HfTa2C (Cmcm)

This crystal was modelled from ZrTa2C (Cmmm) by replacing Zr by Hf, then rearranging the Hf and Ta atoms into a pattern of space group Cmcm.

How was it computed?
r2SCAN: meta-GGA DFT (VASP), gave the structure
PBEsol: plane-wave DFT (GPAW), relaxed for itself
SevenNet-l3i5: machine-learned potential, relaxed for itself

Computing times, on virtual CPUs of a shared Intel Xeon server
Method | k-points | One run
r2SCAN (VASP) | 8×8×6 | not given
r2SCAN (GPAW) | 8×8×6 | 3.9 min on 8 CPUs
PBEsol (GPAW) | 8×8×6 | 2.9 min on 4 CPUs
LAK (VASP) | 8×8×6 | not given
SevenNet-l3i5 | n/a | under 1 s on 1 CPU
One run is the wall time to compute the 8-atom cell from scratch, at fixed geometry with those k-points, plus any analysis of its bands, orbitals and charges, which differs between methods.

The formation energy's elemental references include diamond-cubic C. The density of states is a broadened average over interpolated bands, and can be 20% or more from the value at the Fermi level itself.

Where are the atoms?
The crystal is orthorhombic (Cmcm). Its primitive cell in extended XYZ format, in Å:
8
Lattice="-4.6686 0 0 -2.3343 0 -4.4422 0 -6.1368 0" pbc="T T T"
C -2.334 0 0
C -2.334 -3.068 0
Ta 0 0 0
Ta 0 -3.068 0
Ta -4.669 -1.534 -3.022
Ta -2.334 -4.603 -1.42
Hf -4.669 -4.603 -2.853
Hf -2.334 -1.534 -1.589

What does the calculation predict?
Property | Method and value
Formation energy (eV/atom) | r2SCAN gives −0.378, PBEsol gives −0.312, SevenNet-l3i5 gives −0.246
Volume per atom (Å³) | r2SCAN gives 15.91, PBEsol gives 15.65, SevenNet-l3i5 gives 16.37
Density of states within 0.4 eV of E_F (states/eV per atom) | r2SCAN gives 0.44, PBEsol gives 0.47

It has no band gap in r2SCAN, and the states at the Fermi level are mainly Ta d and Hf d.

What is known of its stability?
At 0 K, SevenNet-l3i5 finds it unstable against strain. In r2SCAN another ordering, of space group Cmmm, lies 140 meV/atom lower.